Relaxed structures: TaMo2CrN2

In TaMo2CrN2, one Ta atom in 4 was replaced by Nb, W or Pb. All runs used one cell of 24 atoms, in which the atoms and the lattice relaxed.

TaMo2CrN2 (P4mm), spin-polarized, relaxed in PBEsol:
{"group": "P4mm", "cell": {"a": 3.028, "c": 7.568}, "sites": [["Cr", "1a", 0, 0, 0.6568], ["Mo", "1a", 0, 0, 0.0921], ["Mo", "1b", 0.5, 0.5, 0.8943], ["N", "1a", 0, 0, 0.38], ["N", "1b", 0.5, 0.5, 0.6302], ["Ta", "1b", 0.5, 0.5, 0.3465]]}

Nb substituting for Ta in TaMo2CrN2 (P4mm), 1 in 4, spin-polarized, relaxed in PBEsol:
{"group": "I4mm", "cell": {"a": 6.056, "c": 15.137}, "sites": [["Cr", "8c", 0.2497, 0.2497, 0.4219], ["Mo", "2a", 0, 0, 0.3024], ["Mo", "2a", 0, 0, 0.8032], ["Mo", "4b", 0, 0.5, 0.3028], ["Mo", "8c", 0.2496, 0.2496, 0.7038], ["N", "2a", 0, 0, 0.4339], ["N", "2a", 0, 0, 0.9352], ["N", "4b", 0, 0.5, 0.4348], ["N", "8c", 0.2487, 0.2487, 0.0602], ["Nb", "2a", 0, 0, 0.5765], ["Ta", "2a", 0, 0, 0.0771], ["Ta", "4b", 0, 0.5, 0.0765]]}

W substituting for Ta in TaMo2CrN2 (P4mm), 1 in 4, spin-polarized, relaxed in PBEsol:
{"group": "I4mm", "cell": {"a": 6.029, "c": 15.165}, "sites": [["Cr", "8c", 0.2497, 0.2497, 0.4215], ["Mo", "2a", 0, 0, 0.3048], ["Mo", "2a", 0, 0, 0.8041], ["Mo", "4b", 0, 0.5, 0.3031], ["Mo", "8c", 0.249, 0.249, 0.7024], ["N", "2a", 0, 0, 0.4374], ["N", "2a", 0, 0, 0.9358], ["N", "4b", 0, 0.5, 0.4347], ["N", "8c", 0.2477, 0.2477, 0.5597], ["Ta", "2a", 0, 0, 0.0771], ["Ta", "4b", 0, 0.5, 0.0758], ["W", "2a", 0, 0, 0.5792]]}

Pb substituting for Ta in TaMo2CrN2 (P4mm), 1 in 4, spin-polarized, relaxed in PBEsol:
{"group": "I4mm", "cell": {"a": 6.165, "c": 15.049}, "sites": [["Cr", "8c", 0.2493, 0.2493, 0.4216], ["Mo", "2a", 0, 0, 0.302], ["Mo", "2a", 0, 0, 0.8024], ["Mo", "4b", 0, 0.5, 0.3013], ["Mo", "8c", 0.2461, 0.2461, 0.2054], ["N", "2a", 0, 0, 0.438], ["N", "2a", 0, 0, 0.9325], ["N", "4b", 0, 0.5, 0.4333], ["N", "8c", 0.2341, 0.2341, 0.0564], ["Pb", "2a", 0, 0, 0.594], ["Ta", "2a", 0, 0, 0.0814], ["Ta", "4b", 0, 0.5, 0.0735]]}
